Relaxed structures from a DFT study of Cd on Zr's site in ZrO2 (P42/nmc)

They can include metastable forms and reference structures, such as a clean host or a free molecule. Learned potentials proposed many of the starting structures, and made any amorphous part.

A periodic cell (CdO96Zr47, charge +2), relaxed in r2SCAN:
144
Lattice="0 -7.2017 10.4544 7.2017 -10.8025 0 7.2017 10.8025 0" pbc="T T T"
O 8.091 -6.223 0.199
O 8.127 -2.667 0.216
O 4.395 0.879 0.236
O 8.133 0.904 0.243
O 8.098 4.446 0.238
O 8.148 7.954 0.168
O 4.625 -6.346 0.294
O 4.496 -2.68 0.257
O 11.748 -2.679 0.261
O 11.783 0.891 0.274
O 4.498 4.482 0.26
O 1.046 0.914 0.352
Zr 1.024 -1.013 1.104
Zr 8.105 -7.983 1.207
Zr 11.699 -4.514 1.243
Zr 4.554 -4.494 1.266
Zr 8.131 -4.445 1.299
Zr 4.496 -0.868 1.35
Zr 8.082 -0.89 1.296
Zr 11.586 -0.898 1.275
Zr 4.456 2.666 1.34
Zr 8.104 2.675 1.332
Zr 8.01 6.204 1.315
Zr 11.773 2.685 1.36
O 9.785 -8.203 2.348
O 2.698 -4.537 2.301
O 9.941 -4.434 2.312
O 9.868 -0.874 2.349
O 6.306 2.775 2.341
O 6.423 -8.212 2.433
O 6.344 -4.511 2.351
O 2.663 -0.977 2.44
O 6.309 -0.995 2.353
O 13.513 -1.036 2.396
O 9.922 2.674 2.354
O 6.224 6.166 2.36
O 7.319 -10.803 2.709
O 0.795 -2.841 2.742
O 8.123 -6.257 2.835
O 4.516 -2.793 2.847
O 8.146 -2.711 2.845
O 4.614 0.879 2.767
O 4.546 -6.354 2.897
O 11.752 -2.621 2.866
O 8.065 0.903 2.854
O 11.703 0.861 2.89
O 4.43 4.389 2.896
O 8.131 4.504 2.89
Zr 2.595 -2.893 3.662
Zr 2.725 -6.337 3.937
Zr 9.875 -6.349 3.938
Zr 6.346 -6.234 3.933
Zr 6.343 -2.665 3.857
Zr 9.938 -2.746 3.91
Cd 2.714 0.878 3.94
Zr 6.267 0.911 3.928
Zr 9.853 0.901 3.915
Zr 6.278 4.478 3.902
Zr 13.493 -2.705 3.984
Zr 6.124 -9.803 4.142
O 9.972 -0.918 4.947
O 6.203 -11.718 5.044
O 2.759 -4.486 4.955
O 9.915 -4.542 4.958
O 13.631 -4.482 4.965
O 6.259 -4.445 4.979
O 6.393 -0.872 4.974
O 6.369 2.687 4.968
O 9.94 2.697 4.969
O 6.303 -8.042 5.054
O 9.89 -7.974 5.122
O 3.603 -1.732 5.148
O 8.113 -9.962 5.373
O 1.003 -2.557 5.366
O 4.503 -9.877 5.529
O 4.5 -6.297 5.502
O 8.023 -6.265 5.487
O 11.838 -6.281 5.494
O 11.705 -2.759 5.489
O 4.699 -2.664 5.47
O 8.155 -2.704 5.46
O 4.552 0.919 5.517
O 8.206 0.911 5.487
O 8.174 4.523 5.525
Zr 8.148 -8.086 6.528
Zr 11.7 -8.075 6.524
Zr 0.911 -4.451 6.495
Zr 8.105 -4.471 6.532
Zr 8.133 -0.892 6.478
Zr 11.666 -0.95 6.529
Zr 8.112 2.716 6.548
Zr 7.975 -11.68 6.603
Zr 4.489 -8.067 6.597
Zr 4.491 -4.586 6.572
Zr 11.716 -4.526 6.565
Zr 4.614 -0.747 6.711
O 9.871 -11.538 7.458
O 6.244 -11.701 7.632
O 6.292 -8.066 7.615
O 9.924 -8.143 7.637
O 2.71 -7.999 7.604
O 6.3 -4.482 7.589
O 9.91 -4.534 7.578
O 2.705 -4.443 7.567
O 13.522 -4.444 7.573
O 6.429 -0.873 7.646
O 9.886 -0.888 7.58
O 6.304 2.726 7.587
O 8.104 -13.435 8.043
O 4.491 -9.873 8.095
O 8.045 -9.87 8.063
O 8.123 -6.324 8.091
O 11.714 -6.29 8.108
O 0.896 -6.241 8.141
O 4.506 -6.227 8.097
O 8.117 -2.76 8.1
O 11.684 -2.697 8.104
O 4.509 -2.597 8.092
O 4.552 0.873 8.138
O 8.143 0.981 8.075
Zr 2.718 -9.991 9.134
Zr 9.874 -9.884 9.104
Zr 6.318 -6.305 9.131
Zr 13.507 -6.314 9.144
Zr 2.711 -2.687 9.104
Zr 9.895 -2.748 9.148
Zr 6.286 -13.488 9.157
Zr 6.259 -9.852 9.165
Zr 2.686 -6.296 9.179
Zr 9.907 -6.284 9.153
Zr 6.307 -2.746 9.164
Zr 6.38 0.887 9.16
O 9.931 -11.683 10.127
O 6.379 -15.316 10.194
O 6.283 -11.66 10.195
O 2.665 -8.161 10.198
O 6.287 -8.065 10.229
O 9.957 -8.088 10.216
O 13.644 -8.105 10.201
O 6.265 -4.541 10.202
O 9.969 -4.513 10.211
O 2.684 -4.438 10.164
O 10.011 -0.971 10.17
O 6.295 -0.929 10.212

A periodic cell (CdO96Zr47, charge -1, atomic moments summing to 0.9 μB), relaxed in r2SCAN:
144
Lattice="0 -7.2017 10.4544 7.2017 -10.8025 0 7.2017 10.8025 0" pbc="T T T"
O 4.492 0.905 0.201
O 4.506 -6.295 0.271
O 8.097 -6.294 0.269
O 4.509 -2.689 0.263
O 8.109 -2.698 0.28
O 11.703 -2.701 0.277
O 0.897 0.901 0.273
O 8.114 0.904 0.269
O 11.706 0.903 0.276
O 4.511 4.497 0.267
O 8.108 4.507 0.265
O 8.102 8.099 0.261
Zr 8.13 -8.093 1.306
Zr 4.509 -4.482 1.301
Zr 8.113 -4.498 1.318
Zr 11.707 -4.514 1.31
Zr 0.927 -0.906 1.302
Zr 4.511 -0.866 1.303
Zr 8.115 -0.899 1.307
Zr 11.712 -0.897 1.311
Zr 4.512 2.673 1.306
Zr 8.115 2.709 1.299
Zr 11.716 2.706 1.305
Zr 8.109 6.306 1.306
O 6.317 -8.1 2.334
O 9.919 -7.964 2.298
O 2.71 -4.505 2.324
O 6.308 -4.497 2.332
O 9.913 -4.492 2.343
O 2.717 -1.035 2.291
O 6.319 -0.961 2.329
O 9.91 -0.895 2.346
O 13.518 -0.897 2.334
O 9.91 2.699 2.331
O 6.322 2.766 2.327
O 6.309 6.302 2.33
O 4.605 0.903 2.739
O 8.073 -9.9 2.826
O 4.509 -6.303 2.876
O 8.098 -6.274 2.892
O 0.895 -2.724 2.886
O 4.514 -2.735 2.895
O 8.121 -2.716 2.893
O 11.709 -2.696 2.888
O 8.095 0.901 2.874
O 11.708 0.902 2.891
O 4.515 4.538 2.901
O 8.122 4.519 2.883
Zr 2.712 -6.287 3.915
Zr 6.305 -6.289 3.919
Zr 9.908 -6.322 3.913
Zr 2.705 -2.678 3.902
Zr 6.31 -2.694 3.915
Zr 9.911 -2.713 3.927
Zr 13.508 -2.707 3.921
Zr 6.28 0.9 3.886
Zr 9.901 0.9 3.917
Zr 6.316 4.497 3.914
Zr 6.301 -9.9 3.954
Cd 2.745 0.903 3.962
O 6.252 -11.717 4.946
O 6.254 -8.083 4.945
O 2.695 -4.481 4.947
O 6.325 -0.888 4.94
O 9.911 -0.905 4.947
O 6.324 2.691 4.937
O 9.909 2.71 4.936
O 6.302 -4.496 4.95
O 9.897 -4.518 4.962
O 13.507 -4.501 4.95
O 9.883 -8.011 5.072
O 2.677 -0.988 5.066
O 4.489 -9.9 5.502
O 4.484 -6.284 5.484
O 8.05 -6.295 5.508
O 11.749 -6.297 5.506
O 0.851 -2.701 5.508
O 4.545 -2.699 5.499
O 8.107 -2.7 5.502
O 11.687 -2.713 5.504
O 4.562 0.9 5.509
O 8.139 0.901 5.5
O 8.106 4.505 5.497
O 7.941 -9.901 5.555
Zr 8.11 -11.698 6.54
Zr 4.501 -8.09 6.519
Zr 8.111 -8.101 6.536
Zr 11.673 -8.089 6.535
Zr 0.895 -4.498 6.529
Zr 4.501 -4.495 6.522
Zr 8.101 -4.499 6.531
Zr 11.701 -4.505 6.535
Zr 4.477 -0.911 6.534
Zr 8.097 -0.894 6.526
Zr 11.703 -0.903 6.528
Zr 8.092 2.696 6.52
O 6.293 -11.706 7.571
O 9.897 -11.69 7.612
O 2.697 -8.094 7.551
O 6.293 -8.091 7.568
O 9.894 -8.109 7.616
O 2.7 -4.497 7.556
O 6.297 -4.494 7.564
O 9.901 -4.5 7.57
O 13.5 -4.5 7.568
O 6.299 -0.902 7.56
O 9.899 -0.9 7.563
O 6.298 2.707 7.557
O 8.103 -13.503 8.117
O 4.498 -9.897 8.106
O 8.102 -9.899 8.135
O 0.894 -6.293 8.113
O 4.502 -6.294 8.076
O 8.105 -6.294 8.113
O 11.694 -6.305 8.116
O 4.493 -2.693 8.11
O 8.1 -2.702 8.114
O 11.7 -2.701 8.113
O 4.497 0.903 8.115
O 8.099 0.904 8.106
Zr 6.299 -13.496 9.148
Zr 2.701 -9.897 9.14
Zr 6.292 -9.896 9.147
Zr 2.709 -6.297 9.123
Zr 6.294 -6.3 9.13
Zr 13.499 -6.3 9.146
Zr 6.297 -2.698 9.145
Zr 9.901 -2.695 9.143
Zr 6.298 0.902 9.139
Zr 9.902 -9.902 9.164
Zr 9.896 -6.302 9.159
Zr 2.699 -2.695 9.156
O 6.297 -15.301 10.175
O 6.304 -11.695 10.178
O 9.907 -11.707 10.2
O 2.692 -8.092 10.158
O 6.313 -8.091 10.177
O 9.909 -8.098 10.203
O 13.498 -8.103 10.172
O 2.69 -4.505 10.166
O 6.312 -4.505 10.172
O 9.909 -4.495 10.18
O 6.303 -0.898 10.172
O 9.908 -0.893 10.171

A periodic cell (CdO96Zr47, charge +1, atomic moments summing to 0.9 μB), relaxed in r2SCAN:
144
Lattice="0 -7.2017 10.4544 7.2017 -10.8025 0 7.2017 10.8025 0" pbc="T T T"
O 0.876 0.922 0.138
O 4.526 -2.711 0.222
O 4.555 0.926 0.19
O 8.079 8.101 0.22
O 4.493 -6.293 0.261
O 8.089 -6.316 0.27
O 8.106 -2.707 0.261
O 11.703 -2.705 0.271
O 8.114 0.892 0.274
O 11.686 0.895 0.269
O 4.523 4.499 0.278
O 8.12 4.505 0.265
O 2.696 -0.852 1.145
Zr 0.594 -0.868 1.249
Zr 4.792 -0.888 1.237
Zr 8.103 -8.138 1.282
Zr 4.473 -4.509 1.266
Zr 8.077 -4.513 1.329
Zr 11.728 -4.497 1.344
Zr 8.177 -0.913 1.282
Zr 11.617 -0.908 1.275
Zr 4.48 2.694 1.292
Zr 8.088 2.69 1.328
Zr 11.707 2.7 1.318
Zr 8.125 6.295 1.254
O 6.323 -8.06 2.346
O 9.891 -7.953 2.314
O 9.899 -4.516 2.327
O 6.222 -4.364 2.326
O 6.388 6.444 2.339
O 2.693 -4.42 2.363
O 6.446 -0.899 2.387
O 9.903 -0.893 2.389
O 13.334 -0.95 2.393
O 6.262 2.689 2.351
O 9.905 2.758 2.354
O 8.014 -10.018 2.704
O 4.514 0.773 2.776
O 4.495 -6.269 2.87
O 8.059 -6.192 2.904
O 11.676 -2.779 2.904
O 8.119 -2.747 2.892
O 0.999 -2.382 2.88
O 4.412 -2.408 2.871
O 8.121 0.975 2.896
O 11.691 0.974 2.881
O 8.098 4.515 2.864
O 4.544 4.597 2.896
Zr 6.317 -9.897 3.884
Zr 2.697 -6.357 3.909
Zr 6.281 -6.315 3.945
Zr 9.901 -6.288 3.885
Zr 6.285 -2.69 3.902
Zr 9.899 -2.732 3.932
Zr 13.52 -2.684 3.909
Zr 6.283 0.909 3.932
Zr 9.901 0.89 3.946
Zr 6.323 4.498 3.945
Zr 2.703 -2.788 3.981
Cd 2.668 0.949 3.955
O 6.236 -4.481 4.944
O 6.339 -11.682 4.965
O 6.287 -8.125 4.955
O 2.716 -4.548 4.982
O 9.919 -4.514 4.991
O 13.546 -4.493 4.955
O 2.714 -0.961 4.98
O 6.317 -0.91 4.964
O 9.9 -0.927 4.973
O 6.351 2.709 4.958
O 9.901 2.691 4.99
O 9.917 -7.957 5.084
O 4.485 -9.916 5.495
O 8.09 -9.883 5.482
O 4.511 -6.331 5.488
O 8.014 -6.273 5.503
O 11.793 -6.284 5.506
O 0.907 -2.731 5.479
O 4.485 -2.707 5.491
O 8.081 -2.718 5.486
O 11.755 -2.698 5.488
O 4.644 0.925 5.534
O 8.118 0.888 5.499
O 8.119 4.486 5.475
Zr 8.135 -11.726 6.506
Zr 4.522 -8.125 6.543
Zr 8.153 -8.058 6.544
Zr 11.705 -8.09 6.538
Zr 0.895 -4.534 6.514
Zr 4.535 -4.526 6.522
Zr 8.12 -4.491 6.534
Zr 11.718 -4.496 6.528
Zr 4.524 -0.874 6.51
Zr 8.101 -0.912 6.518
Zr 11.735 -0.904 6.524
Zr 8.114 2.687 6.538
O 6.33 -11.698 7.568
O 9.926 -11.7 7.57
O 2.714 -8.107 7.638
O 6.312 -8.093 7.575
O 9.923 -8.111 7.629
O 2.709 -4.525 7.572
O 6.327 -4.516 7.575
O 9.913 -4.477 7.588
O 13.517 -4.503 7.577
O 6.308 -0.896 7.581
O 9.917 -0.873 7.58
O 6.321 2.715 7.592
O 0.907 -6.28 8.041
O 8.126 -13.496 8.095
O 4.522 -9.918 8.084
O 8.123 -9.905 8.093
O 4.521 -6.275 8.072
O 8.136 -6.31 8.106
O 11.702 -6.28 8.107
O 4.514 -2.724 8.109
O 8.115 -2.687 8.103
O 11.717 -2.69 8.105
O 4.509 0.894 8.121
O 8.107 0.885 8.082
Zr 6.327 -13.509 9.142
Zr 2.712 -10.019 9.077
Zr 6.326 -9.943 9.119
Zr 9.913 -9.921 9.139
Zr 6.318 -6.271 9.124
Zr 13.522 -6.274 9.108
Zr 2.706 -6.174 9.056
Zr 9.917 -2.753 9.137
Zr 2.719 -2.663 9.143
Zr 6.308 -2.702 9.146
Zr 6.314 0.867 9.133
Zr 9.924 -6.306 9.158
O 2.719 -8.087 10.127
O 6.263 -15.302 10.181
O 6.319 -11.719 10.176
O 9.902 -11.708 10.192
O 6.329 -8.106 10.192
O 9.902 -8.115 10.214
O 13.476 -8.094 10.2
O 2.715 -4.482 10.179
O 6.357 -4.492 10.182
O 9.908 -4.511 10.2
O 6.3 -0.913 10.186
O 9.903 -0.925 10.185

A periodic cell (CdO40Zr19, charge -1, atomic moments summing to 0.9 μB), relaxed in r2SCAN:
60
Lattice="3.6008 7.2017 -5.2272 3.6008 7.2017 5.2272 7.2017 -3.6008 -5.2272" pbc="T T T"
O 9.883 2.622 -8.116
O 8.121 4.511 -7.563
Zr 6.33 4.511 -6.504
Zr 9.915 4.516 -6.509
O 6.337 2.709 -5.503
O 9.833 2.702 -5.523
O 6.312 6.308 -5.462
O 9.855 6.331 -5.51
O 13.535 9.868 -5.501
O 8.082 8.128 -4.981
O 11.671 8.094 -4.958
O 8.092 0.9 -4.946
O 4.532 4.485 -4.941
O 8.085 4.519 -4.931
Zr 8.103 -0.918 -3.938
Zr 4.506 2.671 -3.917
Zr 8.111 2.703 -3.915
Zr 4.466 6.306 -3.922
Zr 8.124 6.342 -3.922
Zr 11.707 6.281 -3.921
Zr 8.095 9.91 -3.91
Zr 11.705 9.879 -3.919
O 6.302 -0.84 -2.892
O 2.697 2.707 -2.885
O 6.299 2.685 -2.886
O 9.914 2.707 -2.896
O 9.905 6.229 -2.895
O 6.297 6.257 -2.881
O 9.914 9.943 -2.882
O 6.298 10.054 -2.933
O 4.398 8.111 -2.458
O 8.196 8.115 -2.446
O 4.49 0.93 -2.334
O 8.1 0.95 -2.326
O 4.506 4.489 -2.318
O 8.085 4.474 -2.318
O 11.675 8.072 -2.346
O 8.138 11.738 -2.324
Zr 2.698 0.891 -1.299
Zr 6.301 0.93 -1.33
Zr 2.683 4.499 -1.298
Zr 6.294 4.521 -1.281
Zr 9.907 4.473 -1.322
Cd 6.297 8.06 -1.343
Zr 9.897 8.093 -1.274
Zr 6.316 11.678 -1.341
O 2.656 2.686 -0.284
O 6.29 2.724 -0.254
O 9.948 6.271 -0.297
O 6.302 9.932 -0.207
O 6.308 6.197 -0.126
O 0.904 0.877 0.238
O 4.414 4.502 0.281
O 8.189 4.471 0.288
O 4.361 8.093 0.301
O 8.246 8.083 0.312
Zr 4.546 6.303 1.319
Zr 8.086 6.282 1.302
O 6.326 6.319 2.406
O 4.521 8.085 2.879

A periodic cell (CdO40Zr19, charge +2), relaxed in HSE06:
60
Lattice="3.6008 7.2017 -5.2272 3.6008 7.2017 5.2272 7.2017 -3.6008 -5.2272" pbc="T T T"
O 9.745 2.578 -8.032
O 10.097 6.204 -7.897
O 10.727 3.595 -7.849
O 8.051 4.609 -7.543
Zr 6.197 4.425 -6.617
Zr 9.668 4.599 -6.272
O 6.345 2.666 -5.559
O 6.196 6.236 -5.536
O 13.542 9.88 -5.462
O 9.737 2.7 -5.41
O 9.832 6.359 -5.305
O 4.511 4.383 -5.153
O 8.078 0.896 -5.018
O 7.96 8.097 -4.974
O 11.621 8.066 -5.01
O 8.045 4.558 -4.917
Zr 4.568 6.182 -4.17
Zr 8.088 -0.831 -4.028
Zr 4.346 2.655 -4.015
Zr 11.506 9.76 -3.96
Zr 8.028 2.718 -3.92
Zr 11.717 6.219 -3.894
Zr 7.967 9.883 -3.928
Zr 8.069 6.391 -3.806
Zr 4.619 -0.842 -3.686
O 6.162 2.709 -2.917
O 6.168 9.875 -2.853
O 9.833 10.019 -2.936
O 2.669 2.522 -2.822
O 9.837 2.758 -2.842
O 9.851 6.224 -2.775
O 6.194 6.261 -2.785
O 4.313 4.454 -2.569
O 8.184 8.142 -2.468
O 7.987 11.701 -2.479
O 8.057 1.026 -2.387
O 8.018 4.416 -2.351
O 11.657 8.09 -2.433
O 4.548 0.749 -2.299
Zr 6.08 4.336 -1.579
Zr 9.84 4.484 -1.373
Zr 2.669 0.888 -1.304
Zr 6.339 0.872 -1.273
Zr 2.645 4.54 -1.259
Zr 9.844 8.022 -1.275
Cd 6.287 8.074 -1.291
Zr 6.234 11.662 -1.304
O 6.296 2.693 -0.273
O 2.743 2.766 -0.246
O 9.927 6.269 -0.171
O 6.2 9.986 -0.119
O 7.196 5.343 -0.003
O 4.535 4.653 0.063
O 4.453 8.015 0.155
O 1.043 0.922 0.305
O 8.274 4.443 0.265
O 8.116 8.035 0.29
Zr 4.359 6.294 1.375
O 6.231 6.397 2.248
O 4.439 8.092 2.861

A periodic cell (CdO40Zr19, charge +1, net moment 1 μB), relaxed in HSE06:
60
Lattice="3.6008 7.2017 -5.2272 3.6008 7.2017 5.2272 7.2017 -3.6008 -5.2272" pbc="T T T"
O 9.719 2.577 -8.029
O 8.071 4.431 -7.574
Zr 9.868 4.398 -6.588
Zr 6.271 4.343 -6.533
O 6.314 2.589 -5.472
O 9.911 6.192 -5.479
O 6.302 6.263 -5.489
O 13.46 9.829 -5.453
O 9.951 2.665 -5.447
O 8.15 8.02 -5.06
O 4.526 4.42 -4.951
O 8.079 4.408 -4.974
O 8.163 0.833 -4.899
O 11.638 8.058 -4.901
O 6.289 6.319 -4.068
Zr 4.588 2.589 -3.974
Zr 8.395 6.212 -3.962
Zr 8.087 -1.028 -3.928
Zr 8.101 2.618 -3.914
Zr 4.18 6.256 -3.941
Zr 8.005 9.724 -3.904
Zr 11.564 9.871 -3.905
Zr 11.894 6.362 -3.793
O 9.865 2.844 -2.866
O 6.305 -0.937 -2.849
O 6.304 2.729 -2.826
O 10.042 6.164 -2.825
O 6.266 9.923 -2.848
O 9.814 9.885 -2.818
O 2.873 2.774 -2.744
O 4.393 7.914 -2.494
O 8.156 7.896 -2.496
O 4.522 0.854 -2.402
O 8.103 0.932 -2.284
O 4.607 4.826 -2.259
O 7.994 4.762 -2.294
O 11.69 7.964 -2.278
O 8.047 11.751 -2.296
Zr 9.956 4.464 -1.35
Zr 6.303 0.817 -1.308
Zr 2.755 0.936 -1.346
Cd 6.28 8.038 -1.322
Zr 9.837 7.962 -1.294
Zr 6.302 4.403 -1.174
Zr 2.741 4.487 -1.232
Zr 6.267 11.579 -1.245
O 2.695 2.61 -0.2
O 6.296 2.62 -0.216
O 9.899 6.221 -0.235
O 6.197 6.21 -0.102
O 6.264 9.893 -0.077
O 0.828 0.833 0.169
O 4.447 4.362 0.328
O 8.052 4.441 0.301
O 8.214 8.02 0.276
O 4.42 8.062 0.319
Zr 8.079 6.255 1.332
Zr 4.549 6.14 1.382
O 6.326 6.222 2.482
O 4.612 8.104 2.851

A periodic cell (CdO40Zr19), relaxed in HSE06:
60
Lattice="3.6008 7.2017 -5.2272 3.6008 7.2017 5.2272 7.2017 -3.6008 -5.2272" pbc="T T T"
O 9.733 2.576 -8.038
O 8.084 4.457 -7.536
Zr 6.278 4.349 -6.546
Zr 9.915 4.412 -6.512
O 6.316 2.604 -5.483
O 9.897 2.625 -5.462
O 6.315 6.269 -5.479
O 9.854 6.252 -5.496
O 13.489 9.802 -5.455
O 8.117 8.067 -5.042
O 8.119 0.82 -4.896
O 4.549 4.429 -4.942
O 8.11 4.42 -4.933
O 11.64 8.017 -4.901
Zr 4.573 2.592 -3.976
Zr 8.399 6.247 -3.958
O 6.293 6.326 -4.039
Zr 8.07 -1.034 -3.93
Zr 8.095 2.611 -3.923
Zr 11.854 6.222 -3.88
Zr 4.184 6.252 -3.944
Zr 8.008 9.788 -3.901
Zr 11.581 9.805 -3.883
O 6.318 -0.928 -2.855
O 9.854 2.85 -2.866
O 6.256 9.935 -2.872
O 2.828 2.73 -2.783
O 6.305 2.71 -2.833
O 10.047 6.163 -2.831
O 9.822 9.908 -2.825
O 4.393 7.903 -2.482
O 8.178 7.905 -2.489
O 4.517 0.863 -2.386
O 8.109 0.945 -2.278
O 4.597 4.794 -2.267
O 7.99 4.779 -2.275
O 11.676 8.017 -2.279
O 8.056 11.72 -2.297
Zr 2.764 0.949 -1.34
Zr 6.301 0.85 -1.318
Zr 2.714 4.48 -1.267
Zr 9.921 4.45 -1.332
Cd 6.282 8.021 -1.306
Zr 9.853 7.966 -1.29
Zr 6.298 4.415 -1.159
Zr 6.29 11.563 -1.249
O 9.898 6.213 -0.25
O 2.682 2.635 -0.228
O 6.311 2.627 -0.206
O 6.288 6.161 -0.114
O 6.309 9.896 -0.109
O 0.814 0.829 0.185
O 4.447 4.402 0.326
O 8.128 4.392 0.316
O 8.241 8.016 0.302
O 4.357 8.057 0.328
Zr 8.074 6.213 1.335
Zr 4.519 6.263 1.338
O 6.312 6.239 2.458
O 4.602 8.076 2.874

A periodic cell (CdO40Zr19, charge -1, net moment 1 μB), relaxed in HSE06:
60
Lattice="3.6008 7.2017 -5.2272 3.6008 7.2017 5.2272 7.2017 -3.6008 -5.2272" pbc="T T T"
O 9.909 2.704 -8.132
O 8.099 4.534 -7.553
Zr 6.3 4.505 -6.529
Zr 9.821 4.53 -6.45
O 6.364 2.702 -5.553
O 9.825 2.699 -5.531
O 6.301 6.314 -5.501
O 9.841 6.359 -5.518
O 13.541 9.844 -5.52
O 8.108 0.916 -4.956
O 4.585 4.467 -4.96
O 8.066 8.141 -4.999
O 11.62 8.123 -4.955
O 8.121 4.533 -4.932
Zr 8.13 -0.849 -3.952
Zr 4.478 2.673 -3.928
Zr 8.103 2.724 -3.919
Zr 4.524 6.234 -3.937
Zr 11.722 6.308 -3.94
Zr 8.114 6.373 -3.914
Zr 8.112 9.9 -3.917
Zr 11.728 9.9 -3.92
O 6.333 -0.937 -2.908
O 2.693 2.659 -2.873
O 6.286 2.686 -2.922
O 9.902 2.706 -2.922
O 6.307 6.182 -2.919
O 9.917 6.224 -2.916
O 6.31 10.033 -2.936
O 9.923 9.989 -2.925
O 8.216 8.107 -2.468
O 4.51 0.889 -2.351
O 4.425 8.095 -2.363
O 11.697 8.097 -2.36
O 8.089 0.923 -2.342
O 8.102 4.443 -2.303
O 4.47 4.483 -2.341
O 8.121 11.75 -2.332
Zr 2.722 0.891 -1.318
Zr 6.301 0.952 -1.321
Zr 2.681 4.501 -1.291
Zr 6.285 4.543 -1.329
Zr 9.904 4.468 -1.309
Cd 6.383 8.091 -1.255
Zr 9.894 8.091 -1.319
Zr 6.305 11.66 -1.339
O 2.629 2.689 -0.299
O 6.268 2.743 -0.294
O 9.954 6.289 -0.322
O 6.303 6.192 -0.158
O 6.286 9.994 -0.178
O 4.397 4.503 0.277
O 8.206 4.479 0.29
O 4.358 8.104 0.296
O 8.25 8.088 0.308
O 0.881 0.879 0.377
Zr 4.533 6.297 1.315
Zr 8.113 6.282 1.304
O 6.323 6.321 2.36
O 4.517 8.054 2.932

A periodic cell (CdO40Zr19, charge -2), relaxed in HSE06:
60
Lattice="3.6008 7.2017 -5.2272 3.6008 7.2017 5.2272 7.2017 -3.6008 -5.2272" pbc="T T T"
O 9.888 2.606 -8.146
O 8.148 4.529 -7.551
Zr 6.344 4.51 -6.516
Zr 9.948 4.515 -6.528
O 6.367 2.698 -5.552
O 9.842 2.7 -5.553
O 6.339 6.323 -5.511
O 9.853 6.328 -5.549
O 13.534 9.856 -5.52
O 8.097 8.129 -4.983
O 8.123 0.887 -4.916
O 4.595 4.495 -4.921
O 8.081 4.511 -4.918
O 11.611 8.115 -4.925
Zr 8.105 -0.94 -3.93
Zr 4.466 2.694 -3.917
Zr 8.105 2.699 -3.92
Zr 4.502 6.304 -3.913
Zr 8.098 6.335 -3.928
Zr 11.711 6.298 -3.929
Zr 8.105 9.896 -3.91
Zr 11.704 9.899 -3.922
O 6.306 -0.806 -2.924
O 2.676 2.694 -2.862
O 6.29 2.679 -2.927
O 9.918 2.724 -2.929
O 6.301 6.141 -2.945
O 9.9 6.208 -2.924
O 9.921 9.996 -2.918
O 6.304 10.06 -2.945
O 4.405 8.098 -2.452
O 8.202 8.104 -2.454
O 4.481 0.936 -2.334
O 8.107 0.966 -2.291
O 4.474 4.45 -2.295
O 8.103 4.437 -2.292
O 11.661 8.074 -2.323
O 8.134 11.753 -2.295
Zr 2.702 0.897 -1.311
Zr 6.297 0.936 -1.331
Zr 2.663 4.491 -1.289
Zr 6.29 4.545 -1.319
Zr 9.914 4.458 -1.331
Cd 6.304 8.098 -1.31
Zr 9.861 8.084 -1.3
Zr 6.321 11.657 -1.318
O 2.668 2.676 -0.283
O 6.279 2.742 -0.293
O 9.957 6.27 -0.323
O 6.308 6.201 -0.166
O 6.3 9.997 -0.166
O 0.907 0.87 0.246
O 4.41 4.502 0.305
O 8.199 4.482 0.302
O 4.343 8.101 0.327
O 8.263 8.098 0.327
Zr 4.54 6.302 1.313
Zr 8.097 6.297 1.295
O 6.332 6.308 2.363
O 4.526 8.069 2.893

A periodic cell (CdO40Zr19, charge -1, net moment 1 μB), relaxed in HSE06:
60
Lattice="3.6008 7.2017 -5.2272 3.6008 7.2017 5.2272 7.2017 -3.6008 -5.2272" pbc="T T T"
O 9.877 2.595 -8.14
O 8.154 4.516 -7.57
Zr 6.372 4.482 -6.553
Zr 9.964 4.532 -6.545
O 6.326 2.715 -5.509
O 9.921 2.743 -5.539
O 6.212 6.253 -5.505
O 9.874 6.312 -5.516
O 13.519 9.898 -5.53
O 8.043 8.076 -4.974
O 8.155 0.918 -4.927
O 4.368 4.409 -4.935
O 8.077 4.512 -4.947
O 11.625 8.108 -4.931
Zr 8.114 -0.919 -3.939
Zr 8.113 2.714 -3.927
Zr 4.476 6.317 -3.915
Zr 8.084 6.305 -3.907
Zr 11.68 6.329 -3.88
Zr 8.094 9.872 -3.928
Zr 11.703 9.888 -3.93
Zr 4.517 2.627 -3.831
O 6.315 -0.823 -2.9
O 2.672 2.67 -2.865
O 6.32 2.694 -2.892
O 9.925 2.684 -2.929
O 6.283 6.13 -2.945
O 9.887 6.223 -2.894
O 9.919 9.969 -2.897
O 6.303 10.065 -2.928
O 4.412 8.073 -2.488
O 8.189 8.111 -2.446
O 4.5 0.951 -2.307
O 8.093 0.967 -2.316
O 4.484 4.439 -2.296
O 8.11 4.451 -2.314
O 11.662 8.068 -2.312
O 8.168 11.784 -2.337
Zr 6.341 11.788 -1.435
Zr 2.68 0.876 -1.303
Zr 6.313 0.91 -1.301
Zr 2.686 4.5 -1.278
Zr 6.289 4.519 -1.31
Zr 9.911 4.505 -1.315
Cd 6.304 8.073 -1.324
Zr 9.851 8.114 -1.302
O 2.672 2.672 -0.281
O 6.256 2.715 -0.268
O 9.956 6.299 -0.3
O 6.302 6.178 -0.159
O 6.399 10.071 -0.182
O 0.901 0.888 0.234
O 4.405 4.494 0.304
O 8.187 4.48 0.288
O 8.236 8.086 0.333
O 4.493 8.17 0.283
Zr 4.577 6.313 1.279
Zr 8.114 6.285 1.291
O 6.358 6.341 2.367
O 4.502 8.061 2.877
